Computed properties of Mg4GeSe2S3 (Cm)

This crystal was modelled from Ca4GeS5 (I4) by replacing Ca by Mg, then replacing 40% of the S by Se in an ordered pattern.

Our DFT code relaxed the cell in PBEsol, with our DFT code's soft PAW datasets, plane waves to 420 eV, Gaussian smearing of 0.02 eV. A copy was also relaxed with the hybrid HSE06 (our DFT code) and the machine-learned potential PET-OMAD-S.

Computing times, on virtual CPUs of a shared AMD EPYC server
Method | k-points | One run
PBEsol (our DFT code) | 6×6×6 | 92 s on 1 CPU
r2SCAN (our DFT code) | 6×6×6 | 80 s on 1 CPU
TASK (VASP) | 6×6×6 | not given
HSE06 (our DFT code) | 3×3×3 | 79 s on 1 CPU
PET-OMAD-S | n/a | under 1 s on 1 CPU
One run is the wall time to compute the 10-atom cell from scratch, at fixed geometry with those k-points, plus any analysis of its bands, orbitals and charges, which differs between methods. Semilocal runs correct the energies, forces and stresses of HSE06 (our DFT code) for a coarse k-mesh, and a single run's time leaves them out.

The formation energy's elemental references include the S8 molecule. The HSE06 k-mesh is coarse, which can put its gap about 0.05 eV off.

The crystal is monoclinic, Cm (No. 8), with a = 11.884 Å, b = 5.367 Å, c = 8.406 Å, β = 134.9°. Its sites are Se 2a (0.9983, 0, 0.002), 2a (0.8039, 0, 0.201); S 2a (0.6029, 0, 0.408), 2a (0.1914, 0, 0.795), 2a (0.3968, 0, 0.593); Mg 2a (0.3069, 0, 0.201), 2a (0.1137, 0, 0.420), 2a (0.6868, 0, 0.785), 2a (0.8962, 0, 0.598); Ge 2a (0.4937, 0, 0.997).

Property | PBEsol | HSE06 | PET-OMAD-S
Band gap (eV) | 1.08 | 1.50 | n/a
Formation energy (eV/atom) | −1.151 | −1.213 | −1.157
Volume per atom (Å³) | 18.97 | 19.20 | 18.89
Bulk modulus (GPa) | 71 | n/a | 68
Harmonic-mean electron mass (m_e) | 0.136 | 0.134 | n/a
Harmonic-mean hole mass (m_e) | 0.18 | 0.18 | n/a

In PBEsol the gap is indirect; the valence edge is mainly Se p and Ge s; the conduction edge is mainly Ge p.

At 0 K, PBEsol finds no imaginary vibration at the zone centre, though r2SCAN in our DFT code finds it unstable, with imaginary vibration at the zone centre (down to 32i cm⁻¹). Its PBEsol energy of mixing from Mg4GeS5 and Mg4GeSe5 in the I4 structure is +9 meV/atom.